Relaxed structures: SnGe

One point defect at a time was put into SnGe: Sn vacancy; Ge-on-Sn antisite; O interstitial. The perfect cell has 36 atoms. Its lattice was held, and the atoms relaxed.

A neutral Sn vacancy in SnGe (P63mc), 36-atom cell, relaxed in PBEsol:
{"group": "R3m", "cell": {"a": 12.933, "c": 21.276}, "sites": [["Ge", "3a", 0, 0, 0.2971], ["Ge", "3a", 0, 0, 0.6642], ["Ge", "3a", 0, 0, 0.9662], ["Ge", "9b", 0.0888, 0.1776, 0.789], ["Ge", "9b", 0.1098, 0.5549, 0.7987], ["Ge", "9b", 0.1107, 0.2214, 0.4665], ["Ge", "18c", 0.003, 0.3352, 0.6317], ["Sn", "3a", 0, 0, 0.0911], ["Sn", "3a", 0, 0, 0.4218], ["Sn", "9b", 0.1044, 0.2088, 0.5938], ["Sn", "9b", 0.1087, 0.5543, 0.9238], ["Sn", "9b", 0.1093, 0.2186, 0.9165], ["Sn", "18c", 0.0029, 0.3271, 0.758]]}

A neutral Ge-on-Sn antisite in SnGe (P63mc), 36-atom cell, relaxed in PBEsol:
{"group": "R3m", "cell": {"a": 12.933, "c": 21.276}, "sites": [["Ge", "3a", 0, 0, 0.2984], ["Ge", "3a", 0, 0, 0.6387], ["Ge", "3a", 0, 0, 0.7572], ["Ge", "3a", 0, 0, 0.966], ["Ge", "9b", 0.1058, 0.2117, 0.796], ["Ge", "9b", 0.1105, 0.221, 0.4665], ["Ge", "9b", 0.1109, 0.5555, 0.7986], ["Ge", "18c", 0.0002, 0.3344, 0.6316], ["Sn", "3a", 0, 0, 0.0906], ["Sn", "3a", 0, 0, 0.4232], ["Sn", "9b", 0.1102, 0.2203, 0.9218], ["Sn", "9b", 0.1102, 0.2205, 0.592], ["Sn", "9b", 0.111, 0.5555, 0.9234], ["Sn", "18c", 0.0019, 0.3344, 0.4235]]}

A neutral O interstitial in SnGe (P63mc), 36-atom cell, relaxed in PBEsol:
37
Lattice="7.0918 -3.7335 6.4667 -7.0918 -7.4671 0 7.0918 -3.7335 -6.4667" pbc="T T T"
Sn 7.551 -4.984 -4.378
Ge 3.022 -4.945 -4.397
Ge -0.439 -9.977 -4.315
Sn 3.918 -9.991 -4.34
Ge 3.023 -8.803 -2.17
Sn 7.55 -8.768 -2.194
Ge -4.035 -8.73 -2.156
Ge -0.49 -6.229 -2.166
Sn 3.473 -6.221 -2.152
Sn 11.067 -6.228 -2.166
Sn 0.38 -8.738 -2.146
Ge 6.996 -6.198 -2.113
O 5.338 -5.871 -1.557
Sn 7.486 -12.456 -0.019
Ge 3.257 -12.422 0.041
Ge -0.481 -10.03 -0.019
Ge 6.653 -9.95 -0.02
Sn 11.009 -9.963 -0.044
Sn 4.02 -9.916 0.002
Ge -4.04 -4.993 -0.027
Sn 0.241 -4.955 0.04
Ge 2.852 -4.951 0.047
Sn 3.957 -2.56 -0.034
Ge -0.541 -2.455 -0.028
Sn 7.738 -4.948 0.053
Ge -3.991 -8.755 2.111
Sn 0.394 -8.731 2.108
Ge 3.057 -8.702 2.139
Sn 7.472 -8.69 2.137
Sn 3.957 -6.216 2.077
Ge 6.61 -6.203 2.083
Ge -0.541 -6.264 2.171
Sn 11.112 -6.242 2.192
Ge -0.462 -9.974 4.28
Sn 3.945 -9.972 4.283
Ge 3.1 -4.994 4.251
Sn 7.486 -5.009 4.27
